Relaxed structures: Ba3Ti2MnO9

One point defect at a time was put into Ba3Ti2MnO9: O vacancy (next to 1 Mn and 1 Ti); Ti vacancy; Ba vacancy (site 2 of 2). The perfect cell has 30 atoms. Its lattice was held, and the atoms relaxed.

Ba3Ti2MnO9 (P-3m1), spin-polarized, relaxed in r2SCAN:
{"group": "P-3m1", "cell": {"a": 5.601, "c": 6.859}, "sites": [["Ba", "1a", 0, 0, 0], ["Ba", "2d", "1/3", "2/3", 0.6645], ["Mn", "1b", 0, 0, 0.5], ["O", "3e", 0, 0.5, 0], ["O", "6i", 0.1641, 0.3281, 0.3363], ["Ti", "2d", "1/3", "2/3", 0.1691]]}

A neutral O vacancy (next to 1 Mn and 1 Ti) in Ba3Ti2MnO9 (P-3m1), 30-atom cell, spin-polarized, relaxed in r2SCAN:
29
Lattice="5.6005 0 0 -2.8003 4.8502 0 0 0 13.7189" pbc="T T T"
Ba 5.562 0.022 0.006
O 2.702 0.077 0.015
O 4.084 2.472 0.015
O 1.286 2.491 0.061
Ti 2.79 1.622 1.125
O 4.084 0.875 2.235
Ba -0.015 3.242 2.254
O 1.352 0.775 2.386
O 2.805 3.292 2.386
Mn 5.508 0.053 3.356
Ba 2.842 1.593 4.527
O 0.006 1.619 4.562
O 1.401 4.036 4.562
Ti 0.22 3.106 5.843
O -1.351 2.456 6.728
O -0.002 4.792 6.728
O 1.477 2.381 6.857
Ba -2.732 4.811 6.9
Ti 2.894 1.562 8.113
O 4.305 0.748 9.088
O 1.521 0.792 9.076
O 2.875 3.137 9.076
Ba 0.039 3.211 9.212
Mn -2.775 4.836 10.318
O -1.484 4.09 11.409
Ba 2.779 1.629 11.457
O -0.05 1.694 11.476
O 1.308 4.047 11.476
Ti -0.001 3.234 12.55

A neutral O vacancy (next to 1 Mn and 1 Ti) in Ba3Ti2MnO9 (P-3m1), 30-atom cell, spin-polarized, relaxed in PBEsol:
29
Lattice="5.562 0 0 -2.781 4.8168 0 0 0 13.6236" pbc="T T T"
Ba 5.518 0.026 0.003
O 2.684 0.071 0.014
O 4.061 2.457 0.014
O 1.284 2.47 0.07
Ti 2.758 1.619 1.125
O 4.074 0.859 2.228
Ba -0.018 3.221 2.238
O 1.345 0.769 2.37
O 2.788 3.267 2.37
Mn 5.472 0.052 3.336
O 0.007 1.6 4.524
Ba 2.824 1.581 4.498
O 1.399 4.011 4.524
Ti 0.211 3.089 5.791
O -1.352 2.437 6.681
O -0.006 4.769 6.681
O 1.463 2.367 6.811
Ba -2.711 4.777 6.854
Ti 2.878 1.55 8.05
O 4.281 0.74 9.03
O 1.502 0.782 9.018
O 2.855 3.125 9.018
Ba 0.042 3.187 9.148
Mn -2.757 4.803 10.243
O -1.472 4.061 11.333
Ba 2.757 1.619 11.374
O -0.049 1.674 11.391
O 1.306 4.023 11.391
Ti -0.014 3.219 12.461

A neutral Ti vacancy in Ba3Ti2MnO9 (P-3m1), 30-atom cell, spin-polarized, relaxed in r2SCAN:
29
Lattice="5.6005 0 0 -2.8003 4.8502 0 0 0 13.7189" pbc="T T T"
Ba 0 0 0.005
Ti 2.8 1.617 1.209
O 1.4 0.808 2.215
O 4.2 0.808 2.215
O 2.8 3.234 2.215
Ba 0 3.233 2.301
Mn 0 0 3.505
O 0 1.462 4.331
O -1.534 4.119 4.331
O 1.534 4.119 4.331
Ba 2.8 1.617 4.581
Ba 0 0 6.823
O 2.8 0.214 6.93
O 1.586 2.318 6.93
O 4.015 2.318 6.93
Ti 2.8 1.617 8.303
O 1.36 0.785 9.238
O 4.24 0.785 9.238
Ba 0 3.233 9.153
O 2.8 3.279 9.238
Mn 0 0 10.377
O 0 1.585 11.405
O -1.428 4.058 11.405
O 1.428 4.058 11.405
Ba 2.8 1.617 11.517
Ti 0 3.233 12.626
O -1.382 2.436 13.683
O 1.382 2.436 13.683
O 0 4.829 13.683

A neutral Ti vacancy in Ba3Ti2MnO9 (P-3m1), 30-atom cell, spin-polarized, relaxed in PBEsol (doubtful):
29
Lattice="5.562 0 0 -2.781 4.8168 0 0 0 13.6236" pbc="T T T"
Ti 2.781 1.606 1.178
O 1.377 0.795 2.218
O 4.185 0.795 2.218
O 2.781 3.227 2.218
Ba 0 3.211 2.271
Mn 0 0 3.474
O 0 1.459 4.302
O -1.517 4.087 4.302
O 1.517 4.087 4.302
Ba 2.781 1.606 4.669
Ba 0 0 6.76
O 2.781 0.077 6.958
O 1.457 2.37 6.958
O 4.105 2.37 6.958
Ti 2.781 1.606 7.903
Ba 0 3.211 8.99
O 1.306 0.754 9.242
O 4.256 0.754 9.242
O 2.781 3.309 9.242
Mn 0 0 10.204
O 0 1.565 11.349
O -1.426 4.034 11.349
O 1.426 4.034 11.349
Ba 2.781 1.606 11.382
Ti 0 3.211 12.497
Ba 0 0 13.618
O -1.383 2.413 13.598
O 1.383 2.413 13.598
O 0 4.808 13.598

A neutral Ba vacancy (site 2 of 2) in Ba3Ti2MnO9 (P-3m1), 30-atom cell, spin-polarized, relaxed in r2SCAN:
29
Lattice="5.6005 0 0 -2.8003 4.8502 0 0 0 13.7189" pbc="T T T"
O 2.776 0.036 0.001
Ba 5.52 0.046 0.046
O 1.39 2.431 0.002
O 4.157 2.428 0.001
Ti 2.567 1.751 1.198
O 1.391 0.788 2.315
O 2.813 3.252 2.315
O 4.329 0.734 2.394
Mn -2.722 4.805 3.413
Ba 2.833 1.598 4.502
O 0.038 1.558 4.571
O -1.403 4.044 4.553
O 1.47 4.038 4.571
Ti 0.048 3.206 5.485
O 1.429 2.408 6.847
O 2.818 0.013 6.853
O 4.197 2.403 6.853
Ba -2.782 4.84 6.871
Ti 2.809 1.612 7.87
O 1.376 0.776 9.179
O 4.255 0.777 9.195
Ba -0.004 3.236 9.155
O 2.817 3.27 9.179
Mn 5.545 0.032 10.305
O 0.015 1.519 11.375
Ba 2.778 1.63 11.391
O 1.492 4.077 11.375
O -1.375 4.027 11.47
Ti -0.173 3.333 12.759

A neutral Ba vacancy (site 2 of 2) in Ba3Ti2MnO9 (P-3m1), 30-atom cell, spin-polarized, relaxed in PBEsol:
29
Lattice="5.562 0 0 -2.781 4.8168 0 0 0 13.6236" pbc="T T T"
O 2.765 0.034 0
O 4.134 2.405 0
Ba 5.489 0.042 0.067
Ti 2.594 1.713 1.22
O 1.348 0.792 2.302
O 2.77 3.254 2.302
O 4.267 0.748 2.376
Mn 5.517 0.026 3.322
O 0.016 1.541 4.537
Ba 2.779 1.607 4.459
O -1.398 4.019 4.527
O 1.454 4.033 4.537
Ti -0.015 3.22 5.433
O 2.801 0.004 6.817
O 1.426 2.388 6.821
O 4.177 2.389 6.817
Ba -2.772 4.812 6.794
Ti 2.764 1.615 7.813
O 4.272 0.745 9.147
O 1.377 0.754 9.131
Ba 0.005 3.208 9.09
O 2.817 3.248 9.131
Mn 5.532 0.017 10.213
O 0.048 1.469 11.297
Ba 2.767 1.614 11.331
O 1.533 4.04 11.297
O -1.325 3.976 11.364
Ti -0.142 3.293 12.689
O 1.402 2.402 13.614
